CoNi2SiGe5 (Imm2)

CoNi2SiGe5 was modelled from CoNi2Si6 (Immm; itself made from NiSi2 by substitution) by replacing 83.3% of the Si by Ge in an ordered pattern.

The geometry is from PBE (VASP, 500 eV cutoff) under symmetry constraints. Values from the machine-learned potential MACE-MPA-0 follow a separate relaxation.

Computing times, on virtual CPUs of a shared server
Method | k-points | One run
PBE (VASP) | 8×8×8 | 2.8 min on 4 CPUs
MACE-MPA-0 | n/a | under 1 s on 1 CPU
One run is the wall time to compute the 9-atom cell from scratch, at fixed geometry with those k-points, plus any analysis of its bands, orbitals and charges, which differs between methods.

The density of states is a broadened average over interpolated bands, and can be 20% or more from the value at the Fermi level itself. The properties listed below are for a state with no moment on Co or Ni.

Method | Formation energy (eV/atom) | Volume per atom (Å³) | Bulk modulus (GPa) | Density of states within 0.4 eV of E_F (states/eV per atom)
PBE | −0.192 | 15.21 | n/a | 0.37
MACE-MPA-0 | −0.195 | 15.33 | 126 | n/a

It has no band gap in PBE.

At 0 K, MACE-MPA-0 finds no imaginary vibration in a supercell of 72 atoms. Its PBE energy of mixing from CoNi2Si6 and CoNi2Ge6 in the Immm structure is +17 meV/atom.

The crystal is orthorhombic (Imm2). Its primitive cell in extended XYZ format, in Å:
9
Lattice="-4.0105 0 0 0 5.6824 0 2.0052 -2.8412 -6.006" pbc="T T T"
Ge 0 1.417 -1.965
Ge 0 4.264 -1.983
Ge -2.005 4.298 0
Ge -2.005 -1.424 -4.041
Ge -2.005 1.423 -4.023
Si -2.005 1.392 0
Co 0 0.059 0
Ni -2.005 2.809 -1.961
Ni 0 -0.032 -4.045